Trigonal ZnAg2C2O6 from first principles

This crystal was built from CaAg2C2O6 (P-3) by replacing Ca by Pb, then replacing Pb by Zn.

The geometry is from r2SCAN+rVV10 (VASP, 520 eV cutoff) under symmetry constraints. Single-point runs followed with the hybrid HSE06 (VASP). Values from rev-vdW-DF2 (VASP) follow a separate relaxation.

Computing times, on virtual CPUs of a shared Intel Xeon server
Method | k-points | One run
r2SCAN+rVV10 (VASP) | 6×6×4 | 3.6 min on 4 CPUs
rev-vdW-DF2 (VASP) | 6×6×4 | 2.1 min on 1 CPU
r2SCAN (VASP) | 6×6×4 | 11 min on 1 CPU
MGGAC (VASP) | 6×6×4 | 7.1 min on 1 CPU
HSE06 (VASP) | 3×3×2 | 3 min on 4 CPUs
DD-r2SCANH (VASP) | 3×3×2 | 4.1 min on 4 CPUs
HSE06+BSE (VASP) | 6×6×4 | 15 min on 16 CPUs
One run is the wall time to compute the 11-atom cell from scratch, at fixed geometry with those k-points, plus any analysis of its bands, orbitals and charges, which differs between methods. One run of DD-r2SCANH (VASP) leaves out the run for its permittivity. The time of a method with +BSE in its name includes its semilocal bands and screening, but not the run whose gap it borrows.

A machine-learned potential finds that this structure, once disturbed, distorts and gains at least 52 meV per atom. The formation energy's elemental references include diamond-cubic C.

Band gap (eV): r2SCAN+rVV10 gives 2.00, HSE06 gives 3.44, rev-vdW-DF2 gives 1.53
Formation energy (eV/atom): r2SCAN+rVV10 gives −1.134, rev-vdW-DF2 gives −1.071
Volume per atom (Å³): r2SCAN+rVV10 gives 11.71, rev-vdW-DF2 gives 12.15
Harmonic-mean electron mass (m_e): r2SCAN+rVV10 gives 0.596, rev-vdW-DF2 gives 0.613

In r2SCAN+rVV10 the gap is indirect; the valence edge is mainly Ag d and O p; the conduction edge is mainly Ag s and O s. The hybrid DD-r2SCANH in the program VASP disagrees on the band gap, giving 4.66 eV. Excitons were added by the Bethe-Salpeter equation (HSE06+BSE, in VASP), on r2SCAN bands moved rigidly to the gap of HSE06. In tests, such excitons' binding energies lay 10 to 90% above those of published calculations. The ions are held still. In a polar crystal their screening weakens the real binding, at times severalfold if it is well under 1 eV. The equation's k-mesh and limited bands can put its refractive index 5% off, or 10% near the absorption edge. HSE06's gap is often 1 to 3 eV too narrow in a wide-gap crystal, and about 1 eV in a thin film, which puts the excitons too low by as much, and an index up to 15% too high. In HSE06+BSE, the lowest direct exciton's binding energy is 1.03 eV, the lowest bright exciton's energy is 3.20 eV and the mean refractive index at 589 nm is 1.90. The binding energy counts from the smallest direct gap, and that exciton is bright.

data_ZnAg2C2O6
_symmetry_space_group_name_H-M 'P-3'
_symmetry_Int_Tables_number 147
_cell_length_a 5.073
_cell_length_b 5.073
_cell_length_c 5.777
_cell_angle_alpha 90
_cell_angle_beta 90
_cell_angle_gamma 120
loop_
_atom_site_label
_atom_site_fract_x
_atom_site_fract_y
_atom_site_fract_z
C1 0.6667 0.3333 0.2044
O1 0.3823 0.2578 0.2097
Zn1 0 0 0
Ag1 0.3333 0.6667 0.3165